Crystal record: DyMn5 (P6/mmm)

DyMn5 was derived from DyFe5 (P6/mmm) by replacing Fe by Mn. The last PBEsol run on this cell left a stress of 2.6 GPa, so it isn't at rest in the electronic state that this run found.

PBEsol: plane-wave DFT (VASP), gave the structure
MACE-MPA-0: machine-learned potential, relaxed for itself

Computing times, on virtual CPUs of a shared server
Method | k-points | One run
PBEsol (VASP) | 10×10×10 | 17 min on 16 CPUs
MACE-MPA-0 | n/a | under 1 s on 1 CPU
One run is the wall time to compute the 6-atom cell from scratch, at fixed geometry with those k-points, plus any analysis of its bands, orbitals and charges, which differs between methods.

The formation energy's elemental references include antiferromagnetic fcc Mn. PBEsol: Without U the 4f levels lie too near the Fermi level. The spins were started parallel, and another order may lie lower.

Property | Method and value
Formation energy (eV/atom) | MACE-MPA-0 gives 0.020
Volume per atom (Å³) | MACE-MPA-0 gives 14.67
Bulk modulus (GPa) | MACE-MPA-0 gives 105

At 0 K, MACE-MPA-0 finds it unstable, with imaginary vibration at the zone centre (down to 63i cm⁻¹). In PBEsol it is unstable against its elements.

Hexagonal, P6/mmm (No. 191), with a = 4.872 Å, c = 3.884 Å
Mn 3g (0, 1/2, 1/2), 2c (1/3, 2/3, 0)
Dy 1a (0, 0, 0)